Relaxed structures: AlN

In AlN, one Al atom in 24 was replaced by Zn, Ge or Sn. All runs used one cell of 48 atoms, in which the atoms and the lattice relaxed.

Zn substituting for Al in AlN (P63mc), 1 in 24, spin-polarized, relaxed in PBEsol (VASP):
{"group": "R3", "cell": {"a": 10.828, "c": 14.923}, "sites": [["Al", "3a", 0, 0, 0.3333], ["Al", "3a", 0, 0, 0.668], ["Al", "9b", 0.0001, 0.8309, 0.8342], ["Al", "9b", 0.0002, 0.3334, 0.1672], ["Al", "9b", 0.0004, 0.8336, 0.1667], ["Al", "9b", 0.0006, 0.5003, 0.0008], ["Al", "9b", 0.001, 0.5003, 0.3339], ["Al", "9b", 0.1662, 0.1659, 0.5005], ["Al", "9b", 0.1674, 0.8323, 0.0007], ["N", "3a", 0, 0, 0.2056], ["N", "3a", 0, 0, 0.5402], ["N", "3a", 0, 0, 0.8649], ["N", "9b", 0.0001, 0.3336, 0.0395], ["N", "9b", 0.0002, 0.824, 0.0402], ["N", "9b", 0.0008, 0.8351, 0.3729], ["N", "9b", 0.0009, 0.5005, 0.2061], ["N", "9b", 0.1666, 0.1657, 0.7062], ["N", "9b", 0.1667, 0.3341, 0.8729], ["N", "9b", 0.1667, 0.3336, 0.2065], ["Zn", "3a", 0, 0, 0.0028]]}

Ge substituting for Al in AlN (P63mc), 1 in 24, spin-polarized, relaxed in PBEsol (VASP):
{"group": "R3", "cell": {"a": 10.819, "c": 15.035}, "sites": [["Al", "3a", 0, 0, 0.1668], ["Al", "3a", 0, 0, 0.5003], ["Al", "9b", 0.0001, 0.8318, 0.0024], ["Al", "9b", 0.0002, 0.4996, 0.8336], ["Al", "9b", 0.0002, 0.3328, 0.6672], ["Al", "9b", 0.0003, 0.8315, 0.6645], ["Al", "9b", 0.0023, 0.5012, 0.1661], ["Al", "9b", 0.1667, 0.1663, 0.3336], ["Al", "9b", 0.1677, 0.3358, 0.8343], ["Ge", "3a", 0, 0, 0.833], ["N", "3a", 0, 0, 0.0393], ["N", "3a", 0, 0, 0.373], ["N", "3a", 0, 0, 0.6981], ["N", "9b", 0.0008, 0.3336, 0.5401], ["N", "9b", 0.001, 0.5003, 0.3743], ["N", "9b", 0.0011, 0.835, 0.2064], ["N", "9b", 0.1581, 0.6669, 0.5429], ["N", "9b", 0.1658, 0.3339, 0.0403], ["N", "9b", 0.1665, 0.8328, 0.3726], ["N", "9b", 0.1671, 0.6676, 0.2049]]}

Sn substituting for Al in AlN (P63mc), 1 in 24, spin-polarized, relaxed in PBEsol (VASP):
{"group": "R3", "cell": {"a": 10.85, "c": 15.116}, "sites": [["Al", "3a", 0, 0, 0.167], ["Al", "3a", 0, 0, 0.5008], ["Al", "9b", 0.0001, 0.8302, 0.0045], ["Al", "9b", 0.0004, 0.499, 0.8335], ["Al", "9b", 0.0004, 0.8304, 0.6618], ["Al", "9b", 0.0006, 0.3325, 0.6674], ["Al", "9b", 0.0037, 0.5024, 0.1654], ["Al", "9b", 0.1663, 0.1658, 0.3338], ["Al", "9b", 0.1686, 0.8312, 0.8351], ["N", "3a", 0, 0, 0.0392], ["N", "3a", 0, 0, 0.3733], ["N", "3a", 0, 0, 0.6865], ["N", "9b", 0.0015, 0.3338, 0.5405], ["N", "9b", 0.0022, 0.8365, 0.2066], ["N", "9b", 0.0022, 0.501, 0.3755], ["N", "9b", 0.1484, 0.6673, 0.547], ["N", "9b", 0.1652, 0.3345, 0.0409], ["N", "9b", 0.1663, 0.8322, 0.3722], ["N", "9b", 0.1671, 0.6684, 0.2031], ["Sn", "3a", 0, 0, 0.8314]]}
